Sr2Mn4Si3Ge (Amm2)

Sr2Mn4Si3Ge was derived from SrMn2Ge2 (I4/mmm) by replacing 75% of the Ge by Si in an ordered pattern.

Structure relaxed by r2SCAN in a DFT program. Relaxed separately: PBEsol and the machine-learned potential SevenNet-l3i5.

Computing times, on virtual CPUs of a shared AMD EPYC server
Method | k-points | One run
r2SCAN | 6×7×7 | 3 min on 2 CPUs
PBEsol | 6×7×7 | 3.4 min on 1 CPU
SevenNet-l3i5 | n/a | under 1 s on 1 CPU
PBEsol+DMFT (w2dynamics) | 6×6×6 | not given
One run is the wall time to compute the 10-atom cell from scratch, at fixed geometry with those k-points, plus any analysis of its bands, orbitals and charges, which differs between methods. DMFT's k-points and times are for primitive cells, which can have fewer atoms, and one run covers its bands and all the iterations of its loop.

r2SCAN tends to overstate a metal's moments. The formation energy's elemental references include antiferromagnetic fcc Mn. Bulk Sr2Mn4Si3Ge was computed with parallel spins. At its relaxed geometry under PBEsol, the lower of two antiparallel starts ends within 15 meV per magnetic atom, so the true order is left open. That test may not hold for r2SCAN, which finds much larger moments.

The crystal is orthorhombic (Amm2). Its primitive cell in fractional coordinates:
a, b, c = 6.069, 6.063, 6.202 Å; α, β, γ = 119.26°, 90°, 90°
Mn 0.746 0.4969 0.5018
Mn 0.254 0.0049 0.5018
Mn 0.746 0.0049 0.5018
Mn 0.254 0.4969 0.5018
Si 0 0.3754 0.7507
Si 0.5 0.8796 0.7593
Si 0.5 0.1187 0.2375
Ge 0 0.6222 0.2443
Sr 0 0.9998 0.9996
Sr 0.5 0.5007 0.0014

Formation energy (eV/atom): r2SCAN gives −0.411, PBEsol gives −0.338, SevenNet-l3i5 gives −0.358
Spin moment per atom (μB): r2SCAN gives 1.57, PBEsol gives 0.77
Volume per atom (Å³): r2SCAN gives 19.91, PBEsol gives 17.24, SevenNet-l3i5 gives 18.25
Bulk modulus (GPa): r2SCAN gives 66, PBEsol gives 81, SevenNet-l3i5 gives 60

It has no band gap in r2SCAN. Dynamical mean-field theory (PBEsol+DMFT in w2dynamics; U = 6 eV and J = 0.76 eV on Mn d) describes the paramagnet at 600 K. Such results depend on U and J. The paramagnet is a bad metal, in which d electrons of Mn scatter too strongly to form quasiparticles, so it has no mass enhancement. It has unscreened d moments of up to 3.3 μB.

At 0 K, PBEsol finds no imaginary vibration at the zone centre.